Relaxed structures: ZrGeSSe3

In ZrGeSSe3, one Zr atom in 6 was replaced by Sc, Y or Ta. All runs used one cell of 36 atoms, in which the atoms and the lattice relaxed.

ZrGeSSe3 (Cmc21), relaxed in r2SCAN+D3(BJ):
{"group": "Cmc2_1", "cell": {"a": 3.697, "b": 14.867, "c": 10.451}, "sites": [["Ge", "4a", 0, 0.2765, 0.795], ["S", "4a", 0, 0.4045, 0.3395], ["Se", "4a", 0, 0.1162, 0.2673], ["Se", "4a", 0, 0.2226, 0.5738], ["Se", "4a", 0, 0.4844, 0.5194], ["Zr", "4a", 0, 0.1506, 0.9996]]}

ZrGeSSe3 (Cmc21), relaxed in rVV10:
{"group": "Cmc2_1", "cell": {"a": 3.754, "b": 14.922, "c": 10.639}, "sites": [["Ge", "4a", 0, 0.2761, 0.795], ["S", "4a", 0, 0.4067, 0.341], ["Se", "4a", 0, 0.1138, 0.266], ["Se", "4a", 0, 0.2223, 0.5709], ["Se", "4a", 0, 0.4878, 0.5214], ["Zr", "4a", 0, 0.1487, 0.0003]]}

ZrGeSSe3 (Cmc21), relaxed in r2SCAN+rVV10:
{"group": "Cmc2_1", "cell": {"a": 3.7, "b": 14.888, "c": 10.462}, "sites": [["Ge", "4a", 0, 0.2767, 0.7952], ["S", "4a", 0, 0.4042, 0.3393], ["Se", "4a", 0, 0.1159, 0.2672], ["Se", "4a", 0, 0.2226, 0.574], ["Se", "4a", 0, 0.4841, 0.5193], ["Zr", "4a", 0, 0.1507, 0.9996]]}

Sc substituting for Zr in ZrGeSSe3 (Cmc21), 1 in 6, relaxed in r2SCAN+D3(BJ):
36
Lattice="-5.55 7.3976 0.0279 5.55 7.3976 0.0279 0 -0.0402 -10.4423" pbc="T T T"
Zr -0.019 2.203 -10.429
Zr -1.831 9.601 -10.401
S -3.7 8.811 -8.713
S -0.015 8.806 -8.703
S 3.715 8.806 -8.703
Ge -0.008 4.105 -8.296
Ge -1.842 11.503 -8.268
Ge 1.85 11.496 -8.282
Se -1.847 5.696 -7.978
Se 1.85 5.684 -7.986
Se -0.003 13.094 -7.95
Se -0.004 3.256 -5.996
Se -1.846 10.654 -5.968
Se 1.85 10.658 -5.971
Se -3.7 7.146 -5.4
Se 0.003 7.139 -5.404
Se 3.697 7.139 -5.404
Zr -1.853 5.137 -5.221
Zr 1.85 5.136 -5.212
Zr 0.003 12.534 -5.193
S -3.7 5.946 -3.532
S -0.005 5.941 -3.532
S 3.704 5.941 -3.532
Ge -1.866 3.236 -3.054
Ge 1.85 3.254 -3.061
Ge 0.016 10.634 -3.026
Se -0.001 1.664 -2.764
Se 1.85 9.04 -2.751
Se -1.849 9.061 -2.736
Se -1.849 4.121 -0.791
Se 1.85 4.117 -0.779
Se -0.001 11.518 -0.764
Se -3.7 7.648 -0.133
Se -0.01 7.641 -0.12
Se 3.71 7.641 -0.12
Sc 1.85 9.625 -0.001

Sc substituting for Zr in ZrGeSSe3 (Cmc21), 1 in 6, relaxed in rVV10:
36
Lattice="-5.6321 7.419 0.032 5.6321 7.419 0.032 0 -0.0453 -10.6396" pbc="T T T"
S -3.755 8.811 -8.885
S -0.013 8.807 -8.878
S 3.768 8.807 -8.878
Ge -0.008 4.117 -8.456
Ge -1.869 11.536 -8.424
Ge 1.877 11.524 -8.441
Se 1.877 5.741 -8.118
Se -1.875 5.752 -8.11
Se -0.002 13.171 -8.078
Se -0.003 3.257 -6.086
Se -1.874 10.676 -6.054
Se 1.877 10.679 -6.056
Se -3.755 7.215 -5.516
Se 0.002 7.208 -5.521
Se 3.753 7.208 -5.521
Zr -1.88 5.171 -5.325
Zr 1.877 5.172 -5.317
Zr 0.003 12.59 -5.293
S -3.755 5.985 -3.612
S -0.004 5.981 -3.613
S 3.759 5.981 -3.613
Ge -1.894 3.241 -3.116
Ge 1.877 3.258 -3.123
Ge 0.017 10.66 -3.084
Se -0.001 1.622 -2.793
Se -1.876 9.041 -2.761
Se 1.877 9.019 -2.772
Se -1.874 4.139 -0.784
Se 1.877 4.136 -0.771
Se -0.003 11.558 -0.752
Se -3.755 7.617 -0.138
Se -0.01 7.61 -0.127
Se 3.765 7.61 -0.127
Zr -0.019 2.228 0.009
Zr -1.859 9.647 0.041
Sc 1.877 9.63 -0.003

Sc substituting for Zr in ZrGeSSe3 (Cmc21), 1 in 6, relaxed in r2SCAN+rVV10:
36
Lattice="-5.5548 7.4072 0.0276 5.5548 7.4072 0.0276 0 -0.0397 -10.4535" pbc="T T T"
Zr -0.019 2.208 -10.441
Zr -1.833 9.616 -10.414
S -3.703 8.827 -8.721
S -0.016 8.822 -8.711
S 3.719 8.822 -8.711
Ge -0.008 4.114 -8.307
Ge -1.843 11.521 -8.28
Ge 1.852 11.514 -8.293
Se -1.849 5.707 -7.986
Se 1.852 5.695 -7.994
Se -0.003 13.115 -7.958
Se -0.004 3.262 -6.005
Se -1.847 10.669 -5.977
Se 1.852 10.673 -5.979
Se 0.003 7.146 -5.409
Se 3.7 7.146 -5.409
Se -3.703 7.153 -5.404
Zr -1.854 5.142 -5.227
Zr 1.852 5.141 -5.218
Zr 0.003 12.549 -5.2
S -0.004 5.945 -3.534
S 3.708 5.945 -3.534
S -3.703 5.95 -3.534
Ge -1.868 3.238 -3.06
Ge 1.852 3.255 -3.067
Ge 0.016 10.645 -3.032
Se -0.001 1.663 -2.766
Se 1.852 9.049 -2.754
Se -1.85 9.07 -2.739
Se -1.85 4.125 -0.794
Se 1.852 4.122 -0.782
Se -0.001 11.532 -0.767
Se -3.703 7.661 -0.132
Se -0.011 7.653 -0.12
Se 3.714 7.653 -0.12
Sc 1.852 9.638 -0.002

Y substituting for Zr in ZrGeSSe3 (Cmc21), 1 in 6, relaxed in r2SCAN+D3(BJ):
36
Lattice="-5.5933 7.4114 0.0287 5.5933 7.4114 0.0287 0 -0.0412 -10.4978" pbc="T T T"
S -3.729 8.852 -8.776
S -0.129 8.779 -8.737
S 3.857 8.779 -8.737
Ge -0.01 4.123 -8.335
Ge -1.855 11.535 -8.307
Ge 1.864 11.544 -8.263
Se -1.864 5.712 -7.992
Se 1.864 5.696 -8.018
Se -0.001 13.123 -7.964
Se -0.005 3.276 -6.032
Se -1.86 10.687 -6.003
Se 1.864 10.691 -5.973
Se 0.003 7.144 -5.436
Se 3.726 7.144 -5.436
Se -3.729 7.15 -5.416
Zr -1.865 5.149 -5.24
Zr 1.864 5.146 -5.243
Zr 0 12.56 -5.211
S 0 5.949 -3.562
S 3.729 5.949 -3.562
S -3.729 5.95 -3.55
Ge -1.868 3.243 -3.075
Ge 1.864 3.262 -3.079
Ge 0.003 10.654 -3.046
Se 0.007 1.672 -2.78
Se -1.872 9.083 -2.751
Se 1.864 9.057 -2.846
Se 1.864 4.132 -0.794
Se -1.796 4.166 -0.83
Se -0.068 11.577 -0.801
Se -0.12 7.594 -0.099
Se 3.849 7.594 -0.099
Se -3.729 7.679 -0.132
Zr 0.005 2.26 0.001
Y 1.864 9.611 -0.001
Zr -1.869 9.671 0.029

Y substituting for Zr in ZrGeSSe3 (Cmc21), 1 in 6, relaxed in rVV10:
36
Lattice="-5.673 7.4232 0.0339 5.673 7.4232 0.0339 0 -0.0479 -10.7001" pbc="T T T"
S -3.782 8.836 -8.951
S -0.127 8.772 -8.914
S 3.909 8.772 -8.914
Ge -0.009 4.13 -8.499
Ge -1.882 11.553 -8.465
Ge 1.891 11.546 -8.424
Se 1.891 5.749 -8.153
Se -1.895 5.756 -8.126
Se 0.004 13.18 -8.092
Se -0.003 3.269 -6.124
Se -1.888 10.692 -6.09
Se 1.891 10.694 -6.059
Se 0.001 7.206 -5.555
Se 3.781 7.206 -5.555
Se -3.782 7.212 -5.532
Zr 1.891 5.176 -5.351
Zr -1.891 5.175 -5.346
Zr 0 12.598 -5.312
S -3.782 5.98 -3.632
S -0.001 5.982 -3.646
S 3.783 5.982 -3.646
Ge -1.894 3.242 -3.139
Ge 1.891 3.26 -3.143
Ge 0.003 10.666 -3.105
Se 1.891 9.019 -2.868
Se 0.008 1.623 -2.807
Se -1.899 9.046 -2.773
Se 1.891 4.149 -0.787
Se -1.816 4.185 -0.824
Se -0.075 11.608 -0.79
Se -3.782 7.631 -0.133
Se -0.12 7.552 -0.101
Se 3.902 7.552 -0.101
Zr 0.007 2.242 -0.004
Y 1.891 9.61 -0.005
Zr -1.898 9.665 0.03

Y substituting for Zr in ZrGeSSe3 (Cmc21), 1 in 6, relaxed in r2SCAN+rVV10:
36
Lattice="-5.5977 7.4186 0.0288 5.5977 7.4186 0.0288 0 -0.0414 -10.5075" pbc="T T T"
S -3.732 8.864 -8.782
S -0.128 8.791 -8.743
S 3.86 8.791 -8.743
Ge -0.01 4.13 -8.345
Ge -1.856 11.549 -8.316
Ge 1.866 11.559 -8.272
Se -1.865 5.721 -7.998
Se 1.866 5.705 -8.025
Se -0.001 13.14 -7.97
Se -0.005 3.279 -6.039
Se -1.861 10.698 -6.01
Se 1.866 10.702 -5.98
Se 0.003 7.149 -5.439
Se 3.729 7.149 -5.439
Se -3.732 7.155 -5.42
Zr 1.866 5.149 -5.248
Zr -1.866 5.153 -5.245
Zr 0 12.571 -5.216
S -3.732 5.952 -3.551
S 0 5.951 -3.563
S 3.732 5.951 -3.563
Ge -1.869 3.243 -3.08
Ge 1.866 3.262 -3.084
Ge 0.003 10.661 -3.051
Se 0.007 1.669 -2.781
Se -1.873 9.088 -2.752
Se 1.866 9.062 -2.848
Se 1.866 4.135 -0.796
Se -1.797 4.17 -0.833
Se -0.069 11.588 -0.804
Se -0.12 7.603 -0.098
Se 3.852 7.603 -0.098
Se -3.732 7.688 -0.13
Zr 0.005 2.263 0.001
Y 1.866 9.622 -0.002
Zr -1.871 9.682 0.029

Ta substituting for Zr in ZrGeSSe3 (Cmc21), 1 in 6, spin-polarized, relaxed in r2SCAN+D3(BJ):
36
Lattice="-5.5023 7.4371 -0.0071 5.5023 7.4371 -0.0071 0 0.0105 -10.4144" pbc="T T T"
Zr -0.049 2.253 -10.415
Zr -1.785 9.69 -10.422
Ta 1.834 9.722 -10.408
S -3.668 8.857 -8.752
S 0.09 8.88 -8.749
S 3.578 8.88 -8.749
Ge 0.001 4.105 -8.289
Ge -1.836 11.543 -8.296
Ge 1.834 11.548 -8.327
Se -1.839 5.709 -8.022
Se 1.834 5.708 -7.998
Se 0.005 13.146 -8.029
Se -0.004 3.304 -5.979
Se -1.83 10.741 -5.987
Se 1.834 10.738 -6.016
Se -3.668 7.216 -5.431
Se 0.003 7.211 -5.419
Se 3.665 7.211 -5.419
Zr -1.836 5.203 -5.218
Zr 1.834 5.194 -5.206
Zr 0.002 12.64 -5.225
S -3.668 6.03 -3.544
S -0.003 6.023 -3.535
S 3.671 6.023 -3.535
Ge -1.834 3.339 -3.08
Ge 1.834 3.326 -3.063
Ge 0 10.776 -3.087
Se -0.016 1.728 -2.793
Se -1.818 9.165 -2.8
Se 1.834 9.185 -2.709
Se -1.882 4.121 -0.759
Se 1.834 4.12 -0.762
Se 0.048 11.558 -0.766
Se -3.668 7.68 -0.221
Se 0.075 7.676 -0.183
Se 3.593 7.676 -0.183

Ta substituting for Zr in ZrGeSSe3 (Cmc21), 1 in 6, spin-polarized, relaxed in rVV10 (doubtful):
36
Lattice="-5.5786 7.4608 -0.0087 5.5786 7.4608 -0.0087 0 0.0125 -10.6053" pbc="T T T"
Ta 1.86 9.727 -10.605
S -3.719 8.833 -8.918
S 0.094 8.882 -8.929
S 3.625 8.882 -8.929
Ge 1.86 11.593 -8.475
Ge 0.008 4.116 -8.437
Ge -1.868 11.577 -8.446
Se -1.856 5.769 -8.159
Se -0.003 13.229 -8.168
Se 1.86 5.773 -8.135
Se -0.001 3.312 -6.059
Se -1.859 10.773 -6.068
Se 1.86 10.769 -6.1
Se -3.719 7.296 -5.552
Se 0.002 7.296 -5.537
Se 3.717 7.296 -5.537
Zr 1.86 5.248 -5.31
Zr -1.86 5.252 -5.323
Zr 0 12.712 -5.331
S -3.719 6.083 -3.623
S -0.004 6.08 -3.611
S 3.723 6.08 -3.611
Ge -0.006 10.809 -3.153
Ge -1.853 3.349 -3.144
Ge 1.86 3.343 -3.129
Se -0.009 1.695 -2.826
Se -1.85 9.155 -2.835
Se 1.86 9.176 -2.747
Se 1.86 4.142 -0.751
Se -1.915 4.122 -0.74
Se 0.055 11.583 -0.749
Se -3.719 7.626 -0.238
Se 0.077 7.659 -0.228
Se 3.642 7.659 -0.228
Zr -0.024 2.215 -0.006
Zr -1.836 9.676 -0.015

Ta substituting for Zr in ZrGeSSe3 (Cmc21), 1 in 6, spin-polarized, relaxed in r2SCAN+rVV10:
36
Lattice="-5.5064 7.4487 -0.0068 5.5064 7.4487 -0.0068 0 0.01 -10.4244" pbc="T T T"
Zr -0.05 2.258 -10.425
Zr -1.786 9.707 -10.432
Ta 1.835 9.738 -10.417
S -3.671 8.875 -8.758
S 0.09 8.898 -8.755
S 3.581 8.898 -8.755
Ge 0.002 4.114 -8.299
Ge -1.837 11.563 -8.305
Ge 1.835 11.568 -8.337
Se -1.841 5.72 -8.03
Se 1.835 5.719 -8.006
Se 0.005 13.169 -8.037
Se -0.003 3.309 -5.987
Se -1.832 10.758 -5.994
Se 1.835 10.755 -6.023
Se -3.671 7.223 -5.435
Se 0.003 7.218 -5.423
Se 3.668 7.218 -5.423
Zr -1.838 5.208 -5.223
Zr 1.835 5.2 -5.211
Zr 0.002 12.657 -5.23
S -3.671 6.035 -3.546
S -0.003 6.027 -3.537
S 3.674 6.027 -3.537
Ge -1.835 3.341 -3.084
Ge 1.835 3.329 -3.067
Ge 0 10.79 -3.091
Se -0.016 1.728 -2.794
Se -1.819 9.177 -2.801
Se 1.835 9.197 -2.709
Se -1.884 4.127 -0.761
Se 1.835 4.126 -0.764
Se 0.049 11.575 -0.768
Se -3.671 7.696 -0.219
Se 0.076 7.692 -0.181
Se 3.595 7.692 -0.181
